Computed properties of TaNbB2 (R-3m)

TaNbB2 was derived from TaWC2 (R-3m; itself made from TaC by substitution) by replacing C by B, then replacing W by Nb.

We optimised the atoms and lattice with plane-wave PBE in GPAW, keeping the symmetry. For comparison we relaxed it with the machine-learned potential MACE-MPA-0.

Computing times, on virtual CPUs of a shared server
Method | k-points | One run
PBE (GPAW) | 13×13×13 | 2.8 min on 2 CPUs
rSCAN (VASP) | 13×13×13 | not given
MACE-MPA-0 | n/a | under 1 s on 1 CPU
One run is the wall time to compute the 4-atom cell from scratch, at fixed geometry with those k-points, plus any analysis of its bands, orbitals and charges, which differs between methods.

The density of states is a broadened average over interpolated bands, and can be 20% or more from the value at the Fermi level itself. The Fermi velocity is from interpolated bands, which at times puts it 10 to 20% too low.

Property | Method and value
Formation energy (eV/atom) | PBE gives −0.641, MACE-MPA-0 gives −0.632
Volume per atom (Å³) | PBE gives 12.20, MACE-MPA-0 gives 12.20
Bulk modulus (GPa) | MACE-MPA-0 gives 288
Density of states at E_F (states/eV per atom) | PBE gives 0.20
Mean Fermi velocity (10⁵ m/s) | PBE gives 5.9

It has no band gap in PBE, and the states at the Fermi level are mainly Nb d and Ta d.

At 0 K, MACE-MPA-0 finds no imaginary vibration in a supercell of 16 atoms.

data_TaNbB2
_symmetry_space_group_name_H-M 'R-3m'
_symmetry_Int_Tables_number 166
_cell_length_a 3.256
_cell_length_b 3.256
_cell_length_c 15.941
_cell_angle_alpha 90
_cell_angle_beta 90
_cell_angle_gamma 120
loop_
_atom_site_label
_atom_site_fract_x
_atom_site_fract_y
_atom_site_fract_z
B1 0 0 0.25
Ta1 0 0 0.5
Nb1 0 0 0